Nb2PtNi3 (Pmm2)

Nb2PtNi3 was modelled from Nb2PtPd3 (Pmm2) by replacing Pd by Ni.

How was it computed?
We optimised the atoms and lattice with plane-wave r2SCAN in VASP, keeping the symmetry. We then ran the hybrid HSE06 (VASP) and RPA@r2SCAN (VASP) on the result. For comparison we relaxed it with the machine-learned potential PET-OMat-S.

Computing times, on virtual CPUs of a shared Intel Xeon server
Method | k-points | One run
r2SCAN (VASP) | 13×9×4 | not given
r2SCAN (GPAW) | 13×9×4 | 2.7 min on 8 CPUs
OFR2 (VASP) | 13×9×4 | not given
SCAN (VASP) | 13×9×4 | not given
HSE06 (VASP) | 12×8×4 | not given
RPA@r2SCAN (VASP) | n/a | not given
PET-OMat-S | n/a | under 1 s on 1 CPU
One run is the wall time to compute the 6-atom cell from scratch, at fixed geometry with those k-points, plus any analysis of its bands, orbitals and charges, which differs between methods. HSE06 (VASP) takes its exact exchange from every second k-point along each axis. The RPA's time for a cell covers about twenty starts of its program, on the primitive cell and several k-meshes, which count as one run.

The properties listed below are for a state with no moment on Ni. The RPA's numerical error is about 5 meV per atom in a crystal with a clear gap and 15 in one without, or at times three times that, so it doesn't resolve smaller differences. Its formation energies count from magnetic elements whose own energies can be 0.1 to 0.2 eV per atom off. HSE06 tends to make a metal's bands too wide and its moments too large, so a GGA is often nearer to measurement. The density of states is a broadened average over interpolated bands, and can be 20% or more from the value at the Fermi level itself.

Where are the atoms?
The crystal is orthorhombic (Pmm2). Its primitive cell in extended XYZ format, in Å:
6
Lattice="0 0 2.7994 -3.6166 0 0 0 -8.0977 0" pbc="T T T"
Nb 0 -7.962 0
Nb -1.808 -4.091 1.4
Ni 0 -2.785 0
Ni 0 -5.426 0
Ni -1.808 -6.627 1.4
Pt -1.808 -1.359 1.4

What is known of its stability?
At 0 K, PET-OMat-S finds no imaginary vibration in a supercell of 48 atoms.

What does the calculation predict?
Formation energy (eV/atom): r2SCAN gives −0.366, RPA@r2SCAN gives −0.343, PET-OMat-S gives −0.350
Volume per atom (Å³): r2SCAN gives 13.66, PET-OMat-S gives 13.96
Bulk modulus (GPa): PET-OMat-S gives 205
Density of states at E_F (states/eV per atom): r2SCAN gives 0.67, HSE06 gives 0.46

It has no band gap in r2SCAN, and the states at the Fermi level are mainly Ni d and Nb d. It has none in HSE06 either.